Relaxed structures: In2GaAs3

In In2GaAs3, every As atom was replaced by N or P. Each began in the structure of In2GaAs3, and the atoms and the lattice relaxed within its symmetry.

In2GaAs3 (Immm), unstable to distortion according to a learned potential, relaxed in r2SCAN (VASP):
{"group": "Immm", "cell": {"a": 3.925, "b": 5.595, "c": 11.844}, "sites": [["As", "2c", 0, 0, 0.5], ["As", "4i", 0, 0, 0.1555], ["Ga", "2b", 0, 0.5, 0.5], ["In", "4j", 0, 0.5, 0.1689]]}

In2GaAs3 (Immm), unstable to distortion according to a learned potential, relaxed in PBEsol (VASP):
{"group": "Immm", "cell": {"a": 3.899, "b": 5.566, "c": 11.789}, "sites": [["As", "2c", 0, 0, 0.5], ["As", "4i", 0, 0, 0.1544], ["Ga", "2b", 0, 0.5, 0.5], ["In", "4j", 0, 0.5, 0.1699]]}

In2GaN3 (Immm), unstable to distortion according to a learned potential, relaxed in r2SCAN (VASP):
{"group": "Immm", "cell": {"a": 3.185, "b": 4.563, "c": 9.615}, "sites": [["Ga", "2b", 0, 0.5, 0.5], ["In", "4j", 0, 0.5, 0.1651], ["N", "2c", 0, 0, 0.5], ["N", "4i", 0, 0, 0.1531]]}

In2GaP3 (Immm), unstable to distortion according to a learned potential, relaxed in PBEsol (VASP):
{"group": "Immm", "cell": {"a": 3.765, "b": 5.359, "c": 11.345}, "sites": [["Ga", "2b", 0, 0.5, 0.5], ["In", "4j", 0, 0.5, 0.1692], ["P", "2c", 0, 0, 0.5], ["P", "4i", 0, 0, 0.1544]]}

In2GaP3 (Immm), held on the lattice of In2GaAs3, relaxed in r2SCAN (VASP):
{"group": "Immm", "cell": {"a": 3.926, "b": 5.595, "c": 11.84}, "sites": [["Ga", "2b", 0, 0.5, 0.5], ["In", "4j", 0, 0.5, 0.1668], ["P", "2c", 0, 0, 0.5], ["P", "4i", 0, 0, 0.1557]]}

In2GaP3 (Immm), held on the lattice of In2GaAs3, relaxed in PBEsol (VASP):
{"group": "Immm", "cell": {"a": 3.899, "b": 5.565, "c": 11.787}, "sites": [["Ga", "2b", 0, 0.5, 0.5], ["In", "4j", 0, 0.5, 0.1676], ["P", "2c", 0, 0, 0.5], ["P", "4i", 0, 0, 0.1548]]}
